Relaxed structures: InGa5P2As4

One point defect at a time was put into InGa5P2As4: In-on-As antisite (site 1 of 4); Ga-on-As antisite (site 2 of 4); As vacancy (site 4 of 4). The perfect cell has 36 atoms. Its lattice was held, and the atoms relaxed.

InGa5P2As4 (Cm), relaxed in r2SCAN:
{"group": "Cm", "cell": {"a": 14.89, "b": 3.99, "c": 9.564, "beta": 105.83}, "sites": [["As", "2a", 0.0744, 0, 0.2554], ["As", "2a", 0.2341, 0.5, 0.6008], ["As", "2a", 0.3366, 0, 0.3121], ["As", "2a", 0.4029, 0, 0.9313], ["Ga", "2a", 0.0605, 0.5, 0.1035], ["Ga", "2a", 0.1101, 0.5, 0.7301], ["Ga", "2a", 0.2201, 0, 0.4467], ["Ga", "2a", 0.2729, 0, 0.0481], ["Ga", "2a", 0.3906, 0.5, 0.7776], ["In", "2a", 0.447, 0.5, 0.3946], ["P", "2a", 0.0178, 0, 0.6691], ["P", "2a", 0.1812, 0.5, 0.9827]]}

InGa5P2As4 (Cm), relaxed in PBEsol:
{"group": "Cm", "cell": {"a": 14.847, "b": 3.983, "c": 9.539, "beta": 105.83}, "sites": [["As", "2a", 0.0744, 0, 0.2553], ["As", "2a", 0.234, 0.5, 0.6011], ["As", "2a", 0.3366, 0, 0.3122], ["As", "2a", 0.403, 0, 0.9313], ["Ga", "2a", 0.0606, 0.5, 0.1034], ["Ga", "2a", 0.1098, 0.5, 0.7301], ["Ga", "2a", 0.2201, 0, 0.4472], ["Ga", "2a", 0.2727, 0, 0.0478], ["Ga", "2a", 0.3906, 0.5, 0.7774], ["In", "2a", 0.4471, 0.5, 0.3947], ["P", "2a", 0.0178, 0, 0.6689], ["P", "2a", 0.1814, 0.5, 0.9827]]}

A neutral In-on-As antisite (site 1 of 4) in InGa5P2As4 (Cm), 36-atom cell, relaxed in r2SCAN:
36
Lattice="-7.4448 -5.9852 -0.003 7.4448 -5.9852 0.003 -2.6134 0 9.2001" pbc="T T T"
Ga 3.924 -7.949 0.409
Ga -3.511 -5.985 0.448
Ga 3.924 -4.021 0.409
Ga 0.621 -9.977 0.946
Ga 0.621 -1.994 0.946
Ga 0.594 -5.985 0.984
As -7.004 -5.985 2.346
As 0.429 -7.99 2.357
As 0.429 -3.981 2.357
As -3.181 -9.941 2.813
As -3.181 -2.029 2.813
As -3.248 -5.985 2.882
In 5.624 -5.985 3.647
In -1.797 -7.959 3.684
In -1.797 -4.011 3.684
Ga 2.199 -8.052 3.992
Ga 2.199 -3.918 3.992
Ga -5.332 -5.985 4.109
As -5.539 -8.008 5.517
As -5.539 -3.962 5.517
In 1.861 -5.985 5.569
P -1.556 -7.994 6.204
P -8.826 -5.985 6.157
P -1.556 -3.977 6.204
Ga -0.263 -9.94 6.723
Ga -0.263 -2.031 6.723
Ga -0.368 -5.985 6.758
Ga 3.937 -5.985 7.148
Ga -3.707 -8.006 7.17
Ga -3.707 -3.964 7.17
As -3.892 -10.005 8.564
As -3.901 -5.985 8.57
As -3.892 -1.965 8.564
P -7.317 -7.986 9.047
P -7.317 -3.984 9.047
P 0.06 -5.985 9.082

A neutral In-on-As antisite (site 1 of 4) in InGa5P2As4 (Cm), 36-atom cell, relaxed in PBEsol:
36
Lattice="-7.4235 -5.974 -0.0033 7.4235 -5.974 0.0033 -2.6056 0 9.1767" pbc="T T T"
Ga 3.911 -7.933 0.403
Ga -3.503 -5.974 0.445
Ga 3.911 -4.015 0.403
Ga 0.618 -9.957 0.942
Ga 0.618 -1.991 0.942
Ga 0.589 -5.974 0.984
As -6.983 -5.974 2.338
As 0.429 -7.975 2.354
As 0.429 -3.973 2.354
As -3.164 -9.92 2.803
As -3.164 -2.028 2.803
As -3.24 -5.974 2.877
In 5.611 -5.974 3.638
In -1.788 -7.94 3.681
In -1.788 -4.008 3.681
Ga 2.199 -8.028 3.987
Ga 2.199 -3.92 3.987
Ga -5.321 -5.974 4.106
As -5.526 -7.999 5.502
As -5.526 -3.949 5.502
In 1.848 -5.974 5.559
P -8.792 -5.974 6.136
P -1.553 -7.977 6.191
P -1.553 -3.971 6.191
Ga -0.263 -9.917 6.706
Ga -0.375 -5.974 6.744
Ga -0.263 -2.031 6.706
Ga 3.929 -5.974 7.115
Ga -3.701 -7.993 7.151
Ga -3.701 -3.955 7.151
As -3.882 -9.993 8.537
As -3.889 -5.974 8.546
As -3.882 -1.955 8.537
P -7.294 -7.971 9.026
P -7.294 -3.977 9.026
P 0.058 -5.974 9.06

A neutral Ga-on-As antisite (site 2 of 4) in InGa5P2As4 (Cm), 36-atom cell, spin-polarized, relaxed in r2SCAN:
36
Lattice="-7.4448 -5.9852 -0.003 7.4448 -5.9852 0.003 -2.6134 0 9.2001" pbc="T T T"
Ga 3.948 -7.98 0.392
Ga -3.507 -5.94 0.453
Ga 3.938 -4.036 0.456
Ga 0.653 -1.995 0.925
Ga 0.615 -9.95 0.953
Ga 0.615 -6.011 0.953
As -6.959 -5.986 2.323
As 0.486 -3.989 2.326
As 0.387 -7.98 2.376
Ga 3.976 -7.98 2.763
As -3.204 -5.806 2.894
As 4.241 -4.169 2.897
In -1.894 -7.98 3.599
In 5.738 -6.219 3.683
In -1.707 -3.756 3.68
Ga -5.308 -5.955 4.107
Ga 2.137 -4.02 4.11
Ga 2.086 -7.98 4.166
As -5.507 -7.98 5.501
As 1.878 -5.979 5.555
As -5.567 -3.996 5.552
P -1.51 -7.98 6.129
P -8.917 -6.011 6.184
P -1.473 -3.964 6.187
Ga -0.299 -9.979 6.708
Ga -0.299 -5.981 6.708
Ga -0.226 -1.995 6.766
Ga 3.781 -5.994 7.144
Ga -3.663 -3.982 7.141
Ga -3.666 -7.98 7.157
As -3.872 -1.995 8.537
As -3.887 -9.985 8.562
As -3.887 -5.975 8.562
P 0.099 -5.992 9.014
P -7.346 -3.983 9.011
P -7.262 -7.98 9.086

A neutral Ga-on-As antisite (site 2 of 4) in InGa5P2As4 (Cm), 36-atom cell, spin-polarized, relaxed in PBEsol:
36
Lattice="-7.4235 -5.974 -0.0033 7.4235 -5.974 0.0033 -2.6056 0 9.1767" pbc="T T T"
Ga 3.935 -7.965 0.372
Ga -3.496 -5.925 0.454
Ga 3.927 -4.032 0.457
Ga 0.659 -1.991 0.923
Ga 0.616 -9.927 0.954
Ga 0.616 -6.004 0.954
As -6.938 -5.975 2.315
As 0.485 -3.981 2.318
As 0.389 -7.965 2.381
Ga 3.932 -7.965 2.741
As -3.185 -5.775 2.889
As 4.238 -4.182 2.893
In -1.901 -7.965 3.581
In 5.722 -6.241 3.673
In -1.702 -3.716 3.67
Ga -5.289 -5.944 4.095
Ga 2.134 -4.013 4.098
Ga 2.074 -7.965 4.181
As -5.489 -7.965 5.485
As -5.553 -3.995 5.547
As 1.87 -5.961 5.551
P -1.506 -7.965 6.103
P -8.89 -6.006 6.165
P -1.467 -3.951 6.168
Ga -0.308 -9.962 6.687
Ga -0.308 -5.969 6.687
Ga -0.221 -1.991 6.752
Ga -3.654 -7.965 7.137
Ga 3.775 -5.982 7.127
Ga -3.648 -3.975 7.123
As -3.873 -9.965 8.542
As -3.873 -5.965 8.542
As -3.856 -1.991 8.516
P 0.097 -5.981 8.988
P -7.327 -3.976 8.985
P -7.232 -7.965 9.067

A neutral As vacancy (site 4 of 4) in InGa5P2As4 (Cm), 36-atom cell, relaxed in r2SCAN:
35
Lattice="-7.4448 -5.9852 -0.003 7.4448 -5.9852 0.003 -2.6134 0 9.2001" pbc="T T T"
Ga -3.458 -5.993 0.441
Ga 3.987 -3.982 0.444
Ga 3.496 -7.98 0.65
Ga 0.532 -1.995 0.693
Ga 0.559 -10.01 0.96
Ga 0.559 -5.951 0.96
As 0.416 -7.98 2.33
As -6.992 -6.051 2.297
As 0.453 -3.924 2.3
As -3.234 -9.992 2.868
As -3.234 -5.969 2.868
As -3.243 -1.995 2.928
In -1.839 -7.98 3.638
In 5.67 -5.974 3.639
In -1.775 -4.001 3.636
Ga 2.051 -7.98 4.13
Ga -5.318 -5.967 4.099
Ga 2.127 -4.008 4.102
As -5.462 -7.98 5.492
As 1.957 -6.01 5.574
As -5.488 -3.966 5.571
P -1.478 -7.98 6.159
P -8.893 -6.029 6.164
P -1.448 -3.946 6.167
Ga -0.262 -9.977 6.692
Ga -0.262 -5.983 6.692
Ga -0.16 -1.995 6.686
Ga -3.647 -7.98 7.16
Ga 3.854 -6.352 7.275
Ga -3.591 -3.624 7.272
As -3.873 -10.099 8.509
As -3.873 -5.862 8.509
P -7.266 -7.98 9.019
P 0.094 -5.942 9.032
P -7.351 -4.033 9.029

A neutral As vacancy (site 4 of 4) in InGa5P2As4 (Cm), 36-atom cell, relaxed in PBEsol:
35
Lattice="-7.4235 -5.974 -0.0033 7.4235 -5.974 0.0033 -2.6056 0 9.1767" pbc="T T T"
Ga -3.45 -5.983 0.435
Ga 3.973 -3.974 0.438
Ga 0.502 -1.991 0.643
Ga 3.484 -7.965 0.651
Ga 0.552 -9.993 0.961
Ga 0.552 -5.938 0.961
As 0.414 -7.965 2.326
As -6.972 -6.055 2.279
As 0.452 -3.902 2.283
As -3.221 -9.975 2.859
As -3.221 -5.956 2.859
As -3.234 -1.991 2.933
In -1.835 -7.965 3.632
In 5.659 -5.964 3.632
In -1.764 -3.993 3.629
Ga 2.038 -7.965 4.13
Ga -5.305 -5.952 4.088
Ga 2.119 -4.004 4.091
As -5.439 -7.965 5.472
As 1.959 -5.997 5.575
As -5.465 -3.959 5.572
P -1.47 -7.965 6.143
P -8.866 -6.021 6.15
P -1.442 -3.936 6.153
Ga -0.263 -9.96 6.677
Ga -0.263 -5.971 6.677
Ga -0.152 -1.991 6.665
Ga -3.633 -7.965 7.14
Ga 3.853 -6.363 7.274
Ga -3.571 -3.593 7.271
As -3.862 -10.087 8.478
As -3.862 -5.843 8.478
P -7.25 -7.965 8.994
P 0.09 -5.926 9.012
P -7.334 -4.03 9.008
